Relaxed structures: Mg2TiGeO6

In Mg2TiGeO6, every Ti atom was replaced by Nb or Sn. Each began in the structure of Mg2TiGeO6, and the atoms and the lattice relaxed within its symmetry.

Mg2SnGeO6 (R3), held on the lattice of Mg2TiGeO6, relaxed in PBE (VASP):
{"group": "R3", "cell": {"a": 5.063, "c": 13.922}, "sites": [["Ge", "3a", 0, 0, 0.151], ["Mg", "3a", 0, 0, 0.3575], ["Mg", "3a", 0, 0, 0.6452], ["O", "9b", 0.0049, 0.369, 0.4183], ["O", "9b", 0.0092, 0.7138, 0.2461], ["Sn", "3a", 0, 0, 0.8532]]}
